Relaxed structures: NaLaZr2O6

The crystal structure of NaLaZr2O6 was changed from Cm to Imm2 or Fm-3m. The composition was held, and the atoms and the lattice relaxed within each structure's symmetry.

NaLaZr2O6 (Cm), unstable to distortion according to a learned potential, relaxed in PBEsol (Quantum ESPRESSO):
{"group": "Cm", "cell": {"a": 5.831, "b": 5.746, "c": 8.273, "beta": 90.04}, "sites": [["La", "2a", 0.4616, 0.5, 0.4974], ["Na", "2a", 0.4436, 0.5, 0.9995], ["O", "2a", 0.0286, 0.5, 0.997], ["O", "2a", 0.0335, 0.5, 0.4968], ["O", "4b", 0.2714, 0.2596, 0.7158], ["O", "4b", 0.2726, 0.2604, 0.2773], ["Zr", "2a", 0.0012, 0.5, 0.7512], ["Zr", "2a", 0.0012, 0.5, 0.2431]]}

NaLaZr2O6 (Imm2), relaxed in PBEsol (Quantum ESPRESSO):
{"group": "Imm2", "cell": {"a": 5.779, "b": 8.052, "c": 5.726}, "sites": [["La", "2b", 0, 0.5, 0.4787], ["Na", "2a", 0, 0, 0.5123], ["O", "2a", 0, 0, 0.0922], ["O", "2b", 0, 0.5, 0.8878], ["O", "8e", 0.2407, 0.3063, 0.2585], ["Zr", "4d", 0, 0.2478, 0.9974]]}

NaLaZr2O6 (Fm-3m), unstable to distortion according to a learned potential, relaxed in PBEsol (Quantum ESPRESSO):
{"group": "Fm-3m", "cell": {"a": 8.201}, "sites": [["La", "4b", 0, 0, 0.5], ["Na", "4a", 0, 0, 0], ["O", "24d", 0, 0.25, 0.25], ["Zr", "8c", 0.25, 0.25, 0.25]]}
